Relaxed structures: BaIn2

In BaIn2, every Ba atom was replaced by Mg or La. Each began in the structure of BaIn2, and the atoms and the lattice relaxed within its symmetry.

BaIn2 (Imma), relaxed in AM05 (VASP):
{"group": "Imma", "cell": {"a": 5.224, "b": 8.492, "c": 8.502}, "sites": [["Ba", "4e", 0, 0.25, 0.952], ["In", "8h", 0, 0.068, 0.3389]]}

MgIn2 (Cmmm), unstable to distortion according to a learned potential, relaxed in PBEsol (our DFT code):
{"group": "Cmmm", "cell": {"a": 5.156, "b": 8.995, "c": 3.096}, "sites": [["In", "4i", 0, 0.3338, 0], ["Mg", "2d", 0, 0, 0.5]]}

MgIn2 (Cmmm), unstable to distortion according to a learned potential, relaxed in AM05 (VASP):
{"group": "Cmmm", "cell": {"a": 5.161, "b": 8.994, "c": 3.098}, "sites": [["In", "4i", 0, 0.3337, 0], ["Mg", "2d", 0, 0, 0.5]]}

LaIn2 (Imma), relaxed in AM05 (VASP):
{"group": "Imma", "cell": {"a": 4.779, "b": 7.586, "c": 9.05}, "sites": [["In", "8h", 0, 0.0493, 0.661], ["La", "4e", 0, 0.25, 0.0538]]}
